Crystal record: In3GaNAs3 (Pmm2)

This crystal was built from In3GaPAs3 (Pmm2; itself made from InAs by substitution) by replacing P by N.

Method
VASP relaxed the cell in PBEsol, with PBE PAW potentials (N, Ga_d, As, In_d), a 520 eV cutoff, Gaussian smearing of 0.02 eV. A copy was also relaxed with the machine-learned potential PET-OMAD-S.

Computing times, on virtual CPUs of a shared server
Method | k-points | One run
PBEsol (VASP) | 6×6×2 | 4.5 min on 1 CPU
r2SCAN (VASP) | 6×6×2 | 4 min on 6 CPUs
PET-OMAD-S | n/a | under 1 s on 1 CPU
One run is the wall time to compute the 8-atom cell from scratch, at fixed geometry with those k-points, plus any analysis of its bands, orbitals and charges, which differs between methods.

The hardness isn't simulated, but is estimated as 0.151 times the shear modulus, by Teter's empirical rule. In tests on known covalent crystals, that was typically within 20% of the measured hardness, and at times 50% off. It leaves out the hardening of real samples by alloying, dopants and other defects.

Structure
The crystal is orthorhombic (Pmm2). Its primitive cell in extended XYZ format, in Å:
8
Lattice="4.0397 0 0 0 0 -4.044 0 11.333 0" pbc="T T T"
N 2.02 8.555 -2.022
Ga 2.02 1.265 0
As 0 11.216 0
As 0 5.899 0
As 2.02 2.657 -2.022
In 0 9.588 -2.022
In 2.02 7.522 0
In 0 4.297 -2.022

Stability
At 0 K, PBEsol finds no imaginary vibration at the zone centre.

Properties
Property | Method and value
Formation energy (eV/atom) | PBEsol gives −0.061, PET-OMAD-S gives −0.066
Volume per atom (Å³) | PBEsol gives 23.14, PET-OMAD-S gives 23.18
Bulk modulus (GPa) | PBEsol gives 71, PET-OMAD-S gives 68
Vickers hardness estimate (GPa) | PBEsol gives 4.6, PET-OMAD-S gives 4.5
Shear modulus (GPa) | PBEsol gives 31, PET-OMAD-S gives 30

It has no band gap in PBEsol. The tight-binding model GFN1-xTB has no result, as it failed a test of convergence.